Monoclinic Ta3NbC2Se4 from first principles

This crystal was modelled from Nb2CSe2 (C2/m) by replacing 75% of the Nb by Ta in an ordered pattern.

We optimised the atoms and lattice with plane-wave r2SCAN+D3(BJ), keeping the symmetry. For comparison we relaxed it with the hybrid HSE06+D3(BJ) and rVV10.

Computing times, on virtual CPUs of a shared AMD EPYC server
Method | k-points | One run
r2SCAN+D3(BJ) | 10×6×10 | 2.4 min on 2 CPUs
rVV10 | 10×6×10 | 3 min on 1 CPU
r2SCAN+D3(BJ)+SOC | 10×6×10 | 2.9 min on 8 CPUs
HSE06+D3(BJ) | 10×6×10 | 96 s on 16 CPUs
One run is the wall time to compute the 10-atom cell from scratch, at fixed geometry with those k-points, plus any analysis of its bands, orbitals and charges, which differs between methods.

The formation energy's elemental references include diamond-cubic C. HSE06+D3(BJ): In tests on layered crystals, this functional made a layer's own lattice about 1% too small, and put the layers about 3% too close. HSE06+D3(BJ) tends to make a metal's bands too wide and its moments too large, so a GGA is often nearer to measurement. The density of states is a broadened average over interpolated bands, and can be 20% or more from the value at the Fermi level itself.

The crystal is monoclinic (Cm). Its primitive cell in extended XYZ format, in Å:
10
Lattice="-2.8633 1.659 0.2426 2.8678 4.9856 -0.2472 0.1924 -1.6548 -9.1049" pbc="T T T"
C 2.856 4.966 -0.252
C 0.012 3.343 -0.024
Se -0.516 0.004 -6.109
Se -0.51 3.332 -6.114
Se 0.714 4.988 -2.993
Se 0.706 1.655 -2.986
Ta 1.811 3.319 -1.32
Ta -1.045 1.669 -1.055
Ta 1.248 3.329 -8.035
Nb -1.62 1.662 -7.8

Property | r2SCAN+D3(BJ) | HSE06+D3(BJ) | rVV10
Formation energy (eV/atom) | −0.929 | −0.945 | −0.747
Volume per atom (Å³) | 17.30 | 16.22 | 17.93
Bulk modulus (GPa) | n/a | n/a | 68
Density of states within 0.4 eV of E_F (states/eV per atom) | 0.21 | 0.16 | 0.23
Shear modulus (GPa) | n/a | n/a | 37

It has no band gap in r2SCAN+D3(BJ), and the states at the Fermi level are mainly Ta d, Se p and Nb d. It has none in HSE06+D3(BJ) either.

At 0 K, r2SCAN+D3(BJ) finds no imaginary vibration at the zone centre.